Relaxed structures: Au3Sb2

Films of Au3Sb2 with (11-20) faces were cut to different thicknesses. Each has the bulk's composition, and bare surfaces. The in-plane lattice was held at the bulk's, and all atoms relaxed.

The (11-20) surface of Au3Sb2 (R-3m), 4.0 Å film, relaxed in r2SCAN:
10
Lattice="8.3973 -0.0181 0 -1.8956 6.6726 0 0 0 14.9808" pbc="T T F"
Au 3.305 1.908 6.078
Au 3.196 4.747 6.078
Sb 5.906 1.11 6.96
Sb 0.595 5.544 6.96
Au -0.948 3.336 7.307
Au 0 0 7.674
Sb 1.543 2.208 8.02
Sb 4.959 4.447 8.02
Au 4.144 1.41 8.903
Au 2.358 5.244 8.903

The (11-20) surface of Au3Sb2 (R-3m), 4.0 Å film, relaxed in PBEsol:
10
Lattice="8.3106 -0.0255 0 -1.882 6.6246 0 0 0 14.9808" pbc="T T F"
Au 3.274 1.887 6.102
Au 3.155 4.712 6.102
Sb 5.846 1.007 6.928
Sb 0.582 5.592 6.928
Au -0.941 3.312 7.274
Au 0 0 7.707
Sb 1.523 2.279 8.052
Sb 4.905 4.32 8.052
Au 4.096 1.4 8.879
Au 2.333 5.199 8.879

The (11-20) surface of Au3Sb2 (R-3m), 5.9 Å film, relaxed in r2SCAN:
15
Lattice="8.3973 -0.0181 0 -1.8956 6.6726 0 0 0 16.9616" pbc="T T F"
Au -0.948 3.336 6.528
Sb 6.527 0.581 6.584
Au 2.839 2.017 6.639
Au 3.662 4.638 6.639
Sb -0.025 6.073 6.584
Au 0 0 8.481
Au 4.743 1.264 8.481
Sb 0.951 2.735 8.481
Sb 5.55 3.919 8.481
Au 1.758 5.391 8.481
Au 2.839 2.017 10.323
Au 3.662 4.638 10.323
Sb 6.527 0.581 10.378
Au -0.948 3.336 10.434
Sb -0.025 6.073 10.378

The (11-20) surface of Au3Sb2 (R-3m), 5.9 Å film, relaxed in PBEsol:
15
Lattice="8.3106 -0.0255 0 -1.882 6.6246 0 0 0 16.9616" pbc="T T F"
Au -0.941 3.312 6.527
Sb 6.454 0.579 6.588
Au 2.811 1.997 6.643
Au 3.617 4.602 6.643
Sb -0.025 6.021 6.588
Au 0 0 8.481
Au 4.68 1.25 8.481
Sb 0.936 2.717 8.481
Sb 5.493 3.882 8.481
Au 1.749 5.35 8.481
Au 2.811 1.997 10.319
Au 3.617 4.602 10.319
Sb 6.454 0.579 10.374
Au -0.941 3.312 10.434
Sb -0.025 6.021 10.374

The (11-20) surface of Au3Sb2 (R-3m), 7.9 Å film, relaxed in r2SCAN:
20
Lattice="8.3973 -0.0181 0 -1.8956 6.6726 0 0 0 18.9425" pbc="T T F"
Au 2.749 2.048 6.531
Au 3.752 4.606 6.531
Sb 6.488 0.646 6.576
Au -0.948 3.336 6.557
Sb 0.014 6.008 6.576
Au 0 0 8.398
Au 4.605 1.311 8.449
Au 1.897 5.343 8.449
Sb 0.98 2.739 8.61
Sb 5.522 3.915 8.61
Sb 6.47 0.579 10.332
Sb 0.032 6.076 10.332
Au 2.845 2.007 10.493
Au -0.948 3.336 10.544
Au 3.657 4.647 10.493
Au 0 0 12.385
Au 4.7 1.27 12.412
Sb 0.962 2.672 12.366
Sb 5.54 3.983 12.366
Au 1.802 5.385 12.412

The (11-20) surface of Au3Sb2 (R-3m), 7.9 Å film, relaxed in PBEsol:
20
Lattice="8.3106 -0.0255 0 -1.882 6.6246 0 0 0 18.9425" pbc="T T F"
Au 2.724 2.028 6.536
Au 3.704 4.571 6.536
Sb 6.407 0.637 6.6
Au -0.941 3.312 6.575
Sb 0.022 5.963 6.6
Au 0 0 8.413
Au 4.54 1.3 8.456
Au 1.889 5.299 8.456
Sb 0.973 2.707 8.601
Sb 5.456 3.893 8.601
Sb 6.397 0.58 10.342
Sb 0.032 6.019 10.342
Au 2.83 1.987 10.487
Au -0.941 3.312 10.53
Au 3.599 4.612 10.487
Sb 0.963 2.65 12.343
Sb 5.466 3.949 12.343
Au 0 0 12.368
Au 4.645 1.258 12.407
Au 1.783 5.341 12.407
